Relaxed structures: Si7Ge

In Si7Ge, one Ge atom in 4 was replaced by P, Ga or Sb. All runs used one cell of 32 atoms, in which the atoms and the lattice relaxed.

P substituting for Ge in Si7Ge (R3), 1 in 4, relaxed in r2SCAN (VASP):
{"group": "R3", "cell": {"a": 9.407, "c": 23.05}, "sites": [["Ge", "3a", 0, 0, 0.4275], ["Ge", "3a", 0, 0, 0.6751], ["Ge", "3a", 0, 0, 0.926], ["P", "3a", 0, 0, 0.1756], ["Si", "3a", 0, 0, 0.0766], ["Si", "3a", 0, 0, 0.3243], ["Si", "3a", 0, 0, 0.5718], ["Si", "3a", 0, 0, 0.8231], ["Si", "9b", 0.0302, 0.2698, 0.4415], ["Si", "9b", 0.0325, 0.2694, 0.6911], ["Si", "9b", 0.0341, 0.2646, 0.1916], ["Si", "9b", 0.0372, 0.2721, 0.9414], ["Si", "9b", 0.0965, 0.696, 0.2249], ["Si", "9b", 0.0976, 0.6951, 0.9758], ["Si", "9b", 0.0986, 0.6985, 0.7254], ["Si", "9b", 0.1016, 0.6995, 0.475]]}

P substituting for Ge in Si7Ge (R3), 1 in 4, relaxed in PBE (VASP):
{"group": "R3", "cell": {"a": 9.439, "c": 23.125}, "sites": [["Ge", "3a", 0, 0, 0.4281], ["Ge", "3a", 0, 0, 0.6752], ["Ge", "3a", 0, 0, 0.9262], ["P", "3a", 0, 0, 0.1758], ["Si", "3a", 0, 0, 0.0763], ["Si", "3a", 0, 0, 0.324], ["Si", "3a", 0, 0, 0.571], ["Si", "3a", 0, 0, 0.8224], ["Si", "9b", 0.029, 0.27, 0.4415], ["Si", "9b", 0.0318, 0.2697, 0.6909], ["Si", "9b", 0.0343, 0.2639, 0.1916], ["Si", "9b", 0.0383, 0.2732, 0.9414], ["Si", "9b", 0.0958, 0.6946, 0.225], ["Si", "9b", 0.0963, 0.6929, 0.9761], ["Si", "9b", 0.0984, 0.6979, 0.7256], ["Si", "9b", 0.1016, 0.6992, 0.4749]]}

Ga substituting for Ge in Si7Ge (R3), 1 in 4, relaxed in r2SCAN (VASP):
{"group": "R3", "cell": {"a": 9.457, "c": 23.02}, "sites": [["Ga", "3a", 0, 0, 0.1767], ["Ge", "3a", 0, 0, 0.4257], ["Ge", "3a", 0, 0, 0.6763], ["Ge", "3a", 0, 0, 0.9281], ["Si", "3a", 0, 0, 0.0716], ["Si", "3a", 0, 0, 0.322], ["Si", "3a", 0, 0, 0.5726], ["Si", "3a", 0, 0, 0.824], ["Si", "9b", 0.0302, 0.2682, 0.1913], ["Si", "9b", 0.0325, 0.2696, 0.942], ["Si", "9b", 0.0349, 0.2704, 0.6926], ["Si", "9b", 0.0375, 0.2706, 0.4426], ["Si", "9b", 0.0965, 0.6945, 0.4753], ["Si", "9b", 0.0996, 0.6966, 0.7249], ["Si", "9b", 0.0997, 0.6987, 0.9745], ["Si", "9b", 0.1012, 0.7015, 0.2245]]}

Ga substituting for Ge in Si7Ge (R3), 1 in 4, relaxed in PBE (VASP):
{"group": "R3", "cell": {"a": 9.493, "c": 23.091}, "sites": [["Ga", "3a", 0, 0, 0.1769], ["Ge", "3a", 0, 0, 0.426], ["Ge", "3a", 0, 0, 0.6764], ["Ge", "3a", 0, 0, 0.9289], ["Si", "3a", 0, 0, 0.0707], ["Si", "3a", 0, 0, 0.3213], ["Si", "3a", 0, 0, 0.5718], ["Si", "3a", 0, 0, 0.8237], ["Si", "9b", 0.0293, 0.2683, 0.1912], ["Si", "9b", 0.0323, 0.2701, 0.9421], ["Si", "9b", 0.0346, 0.2707, 0.6927], ["Si", "9b", 0.0383, 0.2714, 0.4427], ["Si", "9b", 0.0955, 0.6924, 0.4755], ["Si", "9b", 0.099, 0.6955, 0.725], ["Si", "9b", 0.0991, 0.6975, 0.9745], ["Si", "9b", 0.101, 0.7011, 0.2244]]}
